Relaxed structures: Mg2YCu2Ge2

In Mg2YCu2Ge2, one Ge atom in 8 was replaced by In, Sn or Sb. All runs used one cell of 28 atoms, in which the atoms and the lattice relaxed.

Mg2YCu2Ge2 (R-3m), relaxed in PBEsol:
{"group": "R-3m", "cell": {"a": 4.2, "c": 24.07}, "sites": [["Cu", "6c", 0, 0, 0.4148], ["Ge", "6c", 0, 0, 0.2577], ["Mg", "6c", 0, 0, 0.1339], ["Y", "3a", 0, 0, 0]]}

In substituting for Ge in Mg2YCu2Ge2 (R-3m), 1 in 8, relaxed in r2SCAN:
{"group": "R3m", "cell": {"a": 8.501, "c": 24.388}, "sites": [["Cu", "3a", 0, 0, 0.421], ["Cu", "3a", 0, 0, 0.5936], ["Cu", "9b", 0.1667, 0.3335, 0.9152], ["Cu", "9b", 0.1724, 0.3449, 0.7496], ["Ge", "3a", 0, 0, 0.2531], ["Ge", "9b", 0.167, 0.3341, 0.078], ["Ge", "9b", 0.167, 0.3341, 0.5905], ["In", "3a", 0, 0, 0.7369], ["Mg", "3a", 0, 0, 0.136], ["Mg", "3a", 0, 0, 0.8667], ["Mg", "9b", 0.1706, 0.3412, 0.4667], ["Mg", "9b", 0.1731, 0.3461, 0.1988], ["Y", "3a", 0, 0, 0.0003], ["Y", "9b", 0.0161, 0.508, 0.9988]]}

In substituting for Ge in Mg2YCu2Ge2 (R-3m), 1 in 8, relaxed in PBEsol:
{"group": "R3m", "cell": {"a": 8.465, "c": 24.159}, "sites": [["Cu", "3a", 0, 0, 0.3988], ["Cu", "3a", 0, 0, 0.5766], ["Cu", "9b", 0.0005, 0.5002, 0.418], ["Cu", "9b", 0.0116, 0.5058, 0.5865], ["Ge", "3a", 0, 0, 0.7473], ["Ge", "9b", 0.0013, 0.5007, 0.7402], ["Ge", "9b", 0.0017, 0.5008, 0.2564], ["In", "3a", 0, 0, 0.2684], ["Mg", "3a", 0, 0, 0.1319], ["Mg", "3a", 0, 0, 0.8635], ["Mg", "9b", 0.015, 0.5075, 0.8674], ["Mg", "9b", 0.022, 0.511, 0.1347], ["Y", "3a", 0, 0, 0.9992], ["Y", "9b", 0.178, 0.356, 0.3349]]}

Sn substituting for Ge in Mg2YCu2Ge2 (R-3m), 1 in 8, relaxed in r2SCAN:
{"group": "R3m", "cell": {"a": 8.499, "c": 24.384}, "sites": [["Cu", "3a", 0, 0, 0.4152], ["Cu", "3a", 0, 0, 0.5851], ["Cu", "9b", 0.0005, 0.5002, 0.5838], ["Cu", "9b", 0.1726, 0.3452, 0.7505], ["Ge", "3a", 0, 0, 0.2551], ["Ge", "9b", 0.0003, 0.5002, 0.2562], ["Ge", "9b", 0.1669, 0.3338, 0.0769], ["Mg", "3a", 0, 0, 0.1346], ["Mg", "3a", 0, 0, 0.8667], ["Mg", "9b", 0.0063, 0.5032, 0.1346], ["Mg", "9b", 0.1667, 0.3335, 0.1995], ["Sn", "3a", 0, 0, 0.742], ["Y", "3a", 0, 0, 0.9998], ["Y", "9b", 0.0093, 0.5046, 0.999]]}

Sn substituting for Ge in Mg2YCu2Ge2 (R-3m), 1 in 8, relaxed in PBEsol:
{"group": "R3m", "cell": {"a": 8.467, "c": 24.158}, "sites": [["Cu", "3a", 0, 0, 0.0856], ["Cu", "3a", 0, 0, 0.9117], ["Cu", "9b", 0.012, 0.506, 0.0851], ["Cu", "9b", 0.1669, 0.3337, 0.2481], ["Ge", "3a", 0, 0, 0.2441], ["Ge", "9b", 0.0008, 0.5004, 0.7577], ["Ge", "9b", 0.1668, 0.3335, 0.5755], ["Mg", "3a", 0, 0, 0.3655], ["Mg", "3a", 0, 0, 0.6331], ["Mg", "9b", 0.0017, 0.5009, 0.6337], ["Mg", "9b", 0.1691, 0.3382, 0.699], ["Sn", "3a", 0, 0, 0.7596], ["Y", "3a", 0, 0, 0.5002], ["Y", "9b", 0.1717, 0.3435, 0.8344]]}

Sb substituting for Ge in Mg2YCu2Ge2 (R-3m), 1 in 8, relaxed in r2SCAN:
{"group": "R3m", "cell": {"a": 8.477, "c": 24.456}, "sites": [["Cu", "3a", 0, 0, 0.075], ["Cu", "3a", 0, 0, 0.9098], ["Cu", "9b", 0.0015, 0.5007, 0.0841], ["Cu", "9b", 0.1731, 0.3461, 0.2537], ["Ge", "3a", 0, 0, 0.7582], ["Ge", "9b", 0.0001, 0.5001, 0.2415], ["Ge", "9b", 0.0022, 0.5011, 0.7565], ["Mg", "3a", 0, 0, 0.3669], ["Mg", "3a", 0, 0, 0.6338], ["Mg", "9b", 0.0112, 0.5056, 0.3669], ["Mg", "9b", 0.0236, 0.5118, 0.6361], ["Sb", "3a", 0, 0, 0.2448], ["Y", "3a", 0, 0, 0.4994], ["Y", "9b", 0.0047, 0.5024, 0.4987]]}

Sb substituting for Ge in Mg2YCu2Ge2 (R-3m), 1 in 8, relaxed in PBEsol:
{"group": "R3m", "cell": {"a": 8.45, "c": 24.243}, "sites": [["Cu", "3a", 0, 0, 0.4078], ["Cu", "3a", 0, 0, 0.5798], ["Cu", "9b", 0.0012, 0.5006, 0.5865], ["Cu", "9b", 0.1731, 0.3463, 0.7499], ["Ge", "3a", 0, 0, 0.2594], ["Ge", "9b", 0.0017, 0.5009, 0.2577], ["Ge", "9b", 0.167, 0.3339, 0.0738], ["Mg", "3a", 0, 0, 0.1334], ["Mg", "3a", 0, 0, 0.8672], ["Mg", "9b", 0.0103, 0.5051, 0.8673], ["Mg", "9b", 0.0226, 0.5113, 0.1357], ["Sb", "3a", 0, 0, 0.7443], ["Y", "3a", 0, 0, 0.9993], ["Y", "9b", 0.0033, 0.5017, 0.9989]]}
